Relaxed structures: PbSnSSe

A uniaxial stress strained PbSnSSe along [100]. Positive strain is tensile. Indices refer to the conventional cell of the ordered crystal (Amm2). The atoms and the rest of the lattice relaxed, so that the only stress is the imposed one.

PbSnSSe (Amm2), unstable to distortion according to a learned potential, relaxed in r2SCAN+rVV10 (VASP):
{"group": "Amm2", "cell": {"a": 4.25, "b": 4.201, "c": 11.777}, "sites": [["Pb", "2a", 0, 0, 0.1235], ["S", "2a", 0, 0, 0.3565], ["Se", "2b", 0.5, 0, 0.6474], ["Sn", "2b", 0.5, 0, 0.8726]]}

PbSnSSe (Amm2), -1% uniaxial strain along [100], relaxed in r2SCAN+rVV10 (VASP):
{"group": "Amm2", "cell": {"a": 4.208, "b": 4.222, "c": 11.794}, "sites": [["Pb", "2a", 0, 0, 0.8768], ["S", "2a", 0, 0, 0.6439], ["Se", "2b", 0.5, 0, 0.352], ["Sn", "2b", 0.5, 0, 0.1272]]}

PbSnSSe (Amm2), -1% uniaxial strain along [100], relaxed in rev-vdW-DF2 (VASP):
{"group": "Amm2", "cell": {"a": 4.245, "b": 4.233, "c": 11.754}, "sites": [["Pb", "2a", 0, 0, 0.124], ["S", "2a", 0, 0, 0.3589], ["Se", "2b", 0.5, 0, 0.644], ["Sn", "2b", 0.5, 0, 0.8731]]}

PbSnSSe (Amm2), -2% uniaxial strain along [100], relaxed in r2SCAN+rVV10 (VASP):
{"group": "Amm2", "cell": {"a": 4.165, "b": 4.243, "c": 11.812}, "sites": [["Pb", "2a", 0, 0, 0.8771], ["S", "2a", 0, 0, 0.6443], ["Se", "2b", 0.5, 0, 0.3515], ["Sn", "2b", 0.5, 0, 0.1271]]}

PbSnSSe (Amm2), -2% uniaxial strain along [100], relaxed in rev-vdW-DF2 (VASP):
{"group": "Amm2", "cell": {"a": 4.202, "b": 4.256, "c": 11.772}, "sites": [["Pb", "2a", 0, 0, 0.8763], ["S", "2a", 0, 0, 0.6416], ["Se", "2b", 0.5, 0, 0.3554], ["Sn", "2b", 0.5, 0, 0.1267]]}

PbSnSSe (Amm2), -3% uniaxial strain along [100], relaxed in r2SCAN+rVV10 (VASP):
{"group": "Amm2", "cell": {"a": 4.123, "b": 4.265, "c": 11.83}, "sites": [["Pb", "2a", 0, 0, 0.8774], ["S", "2a", 0, 0, 0.6446], ["Se", "2b", 0.5, 0, 0.351], ["Sn", "2b", 0.5, 0, 0.127]]}

PbSnSSe (Amm2), -3% uniaxial strain along [100], relaxed in rev-vdW-DF2 (VASP):
{"group": "Amm2", "cell": {"a": 4.159, "b": 4.278, "c": 11.793}, "sites": [["Pb", "2a", 0, 0, 0.8765], ["S", "2a", 0, 0, 0.6421], ["Se", "2b", 0.5, 0, 0.3548], ["Sn", "2b", 0.5, 0, 0.1266]]}

PbSnSSe (Amm2), -3% uniaxial strain along [100], other dimensions held, relaxed in r2SCAN+rVV10 (VASP):
{"group": "Amm2", "cell": {"a": 4.123, "b": 4.201, "c": 11.776}, "sites": [["Pb", "2a", 0, 0, 0.8797], ["S", "2a", 0, 0, 0.6444], ["Se", "2b", 0.5, 0, 0.3503], ["Sn", "2b", 0.5, 0, 0.1256]]}

PbSnSSe (Amm2), -3% uniaxial strain along [100], other dimensions held, relaxed in rev-vdW-DF2 (VASP):
{"group": "Amm2", "cell": {"a": 4.159, "b": 4.211, "c": 11.735}, "sites": [["Pb", "2a", 0, 0, 0.8787], ["S", "2a", 0, 0, 0.6418], ["Se", "2b", 0.5, 0, 0.3543], ["Sn", "2b", 0.5, 0, 0.1253]]}
